Relaxed structures: CoN

The crystal structure of CoN was changed from zinc blende to wurtzite, WC type or rocksalt. The composition was held, and the atoms and the lattice relaxed within each structure's symmetry.

CoN (F-43m), relaxed in MS-PBEl (VASP):
{"group": "F-43m", "cell": {"a": 4.231}, "sites": [["Co", "4a", 0, 0, 0], ["N", "4c", 0.25, 0.25, 0.25]]}

CoN (P63mc), unstable to distortion according to a learned potential, relaxed in r2SCAN (VASP):
{"group": "P6_3mc", "cell": {"a": 2.903, "c": 5.158}, "sites": [["Co", "2b", "1/3", "2/3", 0.0059], ["N", "2b", "1/3", "2/3", 0.3701]]}

CoN (P63mc), unstable to distortion according to a learned potential, relaxed in PBEsol (VASP):
{"group": "P6_3mc", "cell": {"a": 2.88, "c": 5.151}, "sites": [["Co", "2b", "1/3", "2/3", 0.0069], ["N", "2b", "1/3", "2/3", 0.3691]]}

CoN (P63mc), unstable to distortion according to a learned potential, relaxed in MS-PBEl (VASP):
{"group": "P6_3mc", "cell": {"a": 2.887, "c": 5.244}, "sites": [["Co", "2b", "1/3", "2/3", 0.0076], ["N", "2b", "1/3", "2/3", 0.3684]]}

CoN (P-6m2), unstable to distortion according to a learned potential, relaxed in r2SCAN (VASP):
{"group": "P-6m2", "cell": {"a": 2.678, "c": 2.547}, "sites": [["Co", "1a", 0, 0, 0], ["N", "1d", "1/3", "2/3", 0.5]]}

CoN (P-6m2), unstable to distortion according to a learned potential, relaxed in PBEsol (VASP):
{"group": "P-6m2", "cell": {"a": 2.664, "c": 2.531}, "sites": [["Co", "1a", 0, 0, 0], ["N", "1d", "1/3", "2/3", 0.5]]}

CoN (P-6m2), unstable to distortion according to a learned potential, relaxed in MS-PBEl (VASP):
{"group": "P-6m2", "cell": {"a": 2.676, "c": 2.56}, "sites": [["Co", "1a", 0, 0, 0], ["N", "1d", "1/3", "2/3", 0.5]]}

CoN (Fm-3m), spin-polarized, unstable to distortion according to a learned potential, relaxed in r2SCAN (VASP):
{"group": "Fm-3m", "cell": {"a": 3.978}, "sites": [["Co", "4a", 0, 0, 0], ["N", "4b", 0, 0, 0.5]]}

CoN (Fm-3m), spin-polarized, unstable to distortion according to a learned potential, relaxed in PBEsol (VASP):
{"group": "Fm-3m", "cell": {"a": 3.95}, "sites": [["Co", "4a", 0, 0, 0], ["N", "4b", 0, 0, 0.5]]}

CoN (Fm-3m), spin-polarized, unstable to distortion according to a learned potential, relaxed in MS-PBEl (VASP):
{"group": "Fm-3m", "cell": {"a": 3.993}, "sites": [["Co", "4a", 0, 0, 0], ["N", "4b", 0, 0, 0.5]]}
